Tetragonal Rh2PtAl3 from first principles

Rh2PtAl3 was built from Rh2CuAl3 (P4/mmm) by replacing Cu by Pt.

Method
r2SCAN: meta-GGA DFT (our DFT code), gave the structure
PBEsol: plane-wave DFT (our DFT code), relaxed for itself

Computing times, on virtual CPUs of a shared AMD EPYC server
Method | k-points | One run
r2SCAN (our DFT code) | 13×13×4 | 21 s on 1 CPU
PBEsol (our DFT code) | 13×13×4 | 23 s on 1 CPU
rMS-RPBEl (VASP) | 13×13×4 | not given
LAK (VASP) | 13×13×4 | not given
HSE06 (our DFT code) | 11×11×3 | 29 s on 4 CPUs
PBEsol+DMFT (w2dynamics) | 16×16×6 | not given
One run is the wall time to compute the 6-atom cell from scratch, at fixed geometry with those k-points, plus any analysis of its bands, orbitals and charges, which differs between methods. DMFT's k-points and times are for primitive cells, which can have fewer atoms, and one run covers its bands and all the iterations of its loop.

The plasma energy is the unscreened one, from the bands' slopes on the Fermi surface, which was sampled on a fine grid of its own, and not on the k-mesh. It is not the plasmon's energy, which is shifted by transitions between bands. Among metals that have been measured, Drude fits to optical data mostly come within 10% of such values for simple and noble metals. They are up to about 40% lower for transition metals and their compounds, and lower still for strongly correlated ones. The mean over directions is a root mean square, and can be far from the value in any one direction: here the values in the basal plane and along c differ by a factor of up to 1.5. Spin-orbit coupling can matter with Pt: in tests on metals with 5d elements, it lowered the plasma energy by 5% typically and 17% at most. The product ρλ of resistivity and mean free path follows from the Fermi surface alone, which was sampled on a fine grid of its own, and not on the k-mesh. It assumes one mean free path λ for all electrons, and gives neither ρ nor λ by itself. The smaller it is, the less resistivity a thin film's or wire's surfaces add. As a guide to real films it is rough: among metals that have been measured, fits to resistivity against thickness match it for some, and are larger for most, at times tenfold. The mean over directions is a harmonic one, and can be far from the value in any one direction: here the values in the basal plane and along c differ by a factor of up to 3.1. Spin-orbit coupling can matter with Pt: in tests on W and Pt, it raised ρλ by 10 to 25%.

Structure
data_Rh2PtAl3
_symmetry_space_group_name_H-M 'P4/mmm'
_symmetry_Int_Tables_number 123
_cell_length_a 3.054
_cell_length_b 3.054
_cell_length_c 8.759
_cell_angle_alpha 90
_cell_angle_beta 90
_cell_angle_gamma 90
loop_
_atom_site_label
_atom_site_fract_x
_atom_site_fract_y
_atom_site_fract_z
Al1 0.5 0.5 0.5
Al2 0.5 0.5 0.1716
Pt1 0 0 0
Rh1 0 0 0.3329

Properties
Property | Method and value
Formation energy (eV/atom) | r2SCAN gives −1.094, PBEsol gives −1.027
Volume per atom (Å³) | r2SCAN gives 13.61, PBEsol gives 13.54
Drude plasma energy (mean over directions), in eV | r2SCAN gives 5.65, PBEsol gives 5.53
Resistivity times mean free path, ρλ (mean over directions), in 10⁻¹⁶ Ω m² | r2SCAN gives 11.1, PBEsol gives 11.0

It has no band gap in r2SCAN. It has none in HSE06 either. Dynamical mean-field theory (PBEsol+DMFT in w2dynamics; U = 4.5 eV and J = 0.67 eV on Rh d) describes the paramagnet at 600 K. Such results depend on U and J. The paramagnet is a Fermi liquid. It has a mass enhancement of 1.1 and no large unscreened d moment.

Stability
At 0 K, PBEsol finds it unstable against strain.